Relaxed structures: BaCrSn2F8

In BaCrSn2F8, one Sn atom in 6 was replaced by Cu or In. All runs used one cell of 36 atoms, in which the atoms and the lattice relaxed.

BaCrSn2F8 (P-1), spin-polarized, relaxed in r2SCAN+rVV10:
{"group": "P-1", "cell": {"a": 4.201, "b": 6.324, "c": 7.121, "alpha": 99.42, "beta": 101.03, "gamma": 92.84}, "sites": [["Ba", "1a", 0, 0, 0], ["Cr", "1f", 0.5, 0, 0.5], ["F", "2i", 0.0726, 0.406, 0.189], ["F", "2i", 0.109, 0.8534, 0.3328], ["F", "2i", 0.4233, 0.8655, 0.7197], ["F", "2i", 0.4941, 0.2988, 0.9701], ["Sn", "2i", 0.3798, 0.4918, 0.7336]]}

BaCrSn2F8 (P-1), spin-polarized, relaxed in rVV10:
{"group": "P-1", "cell": {"a": 4.302, "b": 6.424, "c": 7.229, "alpha": 100.18, "beta": 101.66, "gamma": 94.28}, "sites": [["Ba", "1a", 0, 0, 0], ["Cr", "1f", 0.5, 0, 0.5], ["F", "2i", 0.0829, 0.4026, 0.2], ["F", "2i", 0.1045, 0.8519, 0.3312], ["F", "2i", 0.422, 0.8675, 0.715], ["F", "2i", 0.4949, 0.294, 0.9692], ["Sn", "2i", 0.363, 0.4841, 0.7316]]}

Cu substituting for Sn in BaCrSn2F8 (P-1), 1 in 6, spin-polarized, relaxed in r2SCAN+rVV10:
36
Lattice="-4.0511 -6.5017 -1.1533 1.9505 -5.7807 6.8186 -5.9938 0.7524 6.1003" pbc="T T T"
Ba -0.177 -0.065 0.241
F -3.976 -5.281 1.356
Cu -2.445 -2.81 1.377
F -0.576 -2.39 1.613
Cr -2.538 -5.96 2.386
F -6.076 -6.858 3.079
F -0.932 -6.596 3.498
F -8.138 -5.252 3.633
Sn -3.697 -9.177 3.834
F -5.626 -3.65 3.924
F -3.421 -5.243 3.978
Sn -3.624 -2.897 4.004
F -1.594 -3.575 4.672
F -1.971 -9.661 5.146
Ba -6.005 -5.789 5.421
F -4.284 -10.333 5.594
F -3.863 -7.717 5.66
F -7.624 -3.638 5.759
F -4.42 -1.332 5.941
F -0.183 -7.558 6.07
F -3.94 -3.826 6.061
F -6.211 -8.432 6.222
Ba -2.09 -5.806 6.271
F -8.06 -6.306 6.961
Sn -4.393 -8.939 7.44
F -2.357 -8.156 7.794
F -4.78 -6.7 7.849
Sn -4.364 -2.346 7.77
F -5.795 -4.352 7.9
F -0.634 -5.983 8.379
F -3.136 -4.882 8.855
Cr -5.007 -5.418 9.254
Cr -1.502 -5.415 10.001
F -4.156 -6.512 10.525
F -5.173 -4.112 10.646
Sn -5.881 -8.448 10.771

Cu substituting for Sn in BaCrSn2F8 (P-1), 1 in 6, spin-polarized, relaxed in rVV10:
36
Lattice="-4.1674 -6.5837 -1.1271 1.8753 -5.8162 6.9138 -6.1956 0.7239 6.2813" pbc="T T T"
Ba -0.182 -0.055 0.214
F -4.144 -5.408 1.409
Cu -2.452 -2.789 1.45
F -0.609 -2.328 1.752
Cr -2.647 -6.041 2.417
F -6.366 -7.017 3.252
F -1.01 -6.71 3.49
F -8.428 -5.368 3.811
Sn -3.948 -9.237 3.925
F -5.86 -3.828 3.939
F -3.506 -5.377 4.05
Sn -3.858 -2.912 4.136
F -1.777 -3.56 4.842
F -2.129 -9.724 5.211
Ba -6.241 -5.877 5.616
F -4.468 -10.48 5.766
F -4.077 -7.763 5.774
F -7.814 -3.685 5.97
F -4.66 -1.422 6.057
F -0.276 -7.522 6.159
F -4.183 -3.986 6.234
Ba -2.251 -5.851 6.412
F -6.475 -8.578 6.464
F -8.345 -6.386 7.135
Sn -4.555 -9.081 7.619
F -2.448 -8.25 7.984
F -4.988 -6.761 8.033
Sn -4.547 -2.425 7.959
F -6.054 -4.381 8.127
F -0.816 -5.945 8.585
F -3.357 -4.891 9.091
Cr -5.264 -5.497 9.467
Cr -1.719 -5.449 10.225
F -4.4 -6.638 10.727
F -5.464 -4.191 10.877
Sn -6.196 -8.531 11.031

In substituting for Sn in BaCrSn2F8 (P-1), 1 in 6, spin-polarized, relaxed in r2SCAN+rVV10:
36
Lattice="-4.2806 -6.2448 -1.1593 1.8698 -5.4227 6.7029 -6.3447 0.7287 6.1723" pbc="T T T"
F -4.679 -5.201 1.247
In -2.301 -3.12 1.325
F -2.486 -0.841 1.668
Cr -3.228 -5.593 2.404
Cr -3.189 0.303 3.108
F -6.227 -6.663 3.238
F -8.206 -4.853 3.41
Sn -4.307 -8.688 3.701
F -2.02 -6.353 3.651
F -4.102 -4.779 3.938
Sn -4.16 -2.474 4.286
F -2.24 -9.2 4.482
F 0.19 -4.746 4.528
F -6.243 -3.058 4.5
F -2.093 -3.109 5.033
F -4.36 -7.336 5.491
F -4.512 -9.841 5.623
Ba -6.471 -5.482 5.58
F -8.54 -3.648 5.613
F -0.202 -7.281 6.014
F -4.312 -1.123 6.107
Ba -2.287 -5.516 6.165
F -4.354 -3.614 6.231
F -6.657 -7.907 6.625
Ba 1.842 -5.447 6.698
F -2.492 -7.938 7.246
F -8.861 -5.98 7.162
Sn -4.582 -8.486 7.416
F -6.595 -1.662 7.38
F -4.675 -6.157 7.737
F -6.591 -4.31 7.932
Sn -4.478 -2.271 7.991
F -2.553 -4.37 8.526
Cr -5.406 -5.092 9.224
Sn -6.469 -7.921 10.477
F -4.171 -5.837 10.499

In substituting for Sn in BaCrSn2F8 (P-1), 1 in 6, spin-polarized, relaxed in rVV10:
36
Lattice="-4.4505 -6.3773 -1.2186 1.815 -5.383 6.6883 -6.5583 0.7538 6.2949" pbc="T T T"
F -4.86 -5.278 1.213
In -2.326 -3.238 1.333
F -2.584 -0.821 1.718
Cr -3.389 -5.661 2.389
Cr -3.276 0.337 3.146
F -6.467 -6.765 3.225
Sn -4.622 -8.753 3.632
F -2.19 -6.437 3.662
F -4.29 -4.818 3.901
F -2.444 -9.327 4.324
Sn -4.415 -2.426 4.325
F 0.109 -4.769 4.451
F -6.511 -3.115 4.482
F -2.241 -3.129 4.985
F -4.608 -7.363 5.48
F -4.78 -9.972 5.58
Ba -6.741 -5.541 5.597
F -8.865 -3.766 5.665
F -0.326 -7.285 6.012
Ba -2.46 -5.523 6.185
F -4.481 -1.047 6.203
F -4.561 -3.641 6.289
Ba 1.77 -5.416 6.698
F -6.964 -7.92 6.768
F -2.678 -7.938 7.302
F -9.241 -6.066 7.293
Sn -4.772 -8.577 7.432
F -6.829 -1.627 7.601
F -4.894 -6.171 7.829
F -6.891 -4.378 7.982
Sn -4.609 -2.276 8.114
F -2.731 -4.307 8.554
Cr -5.668 -5.096 9.293
F -6.643 -10.312 10.059
Sn -6.884 -7.905 10.518
F -4.398 -5.79 10.589
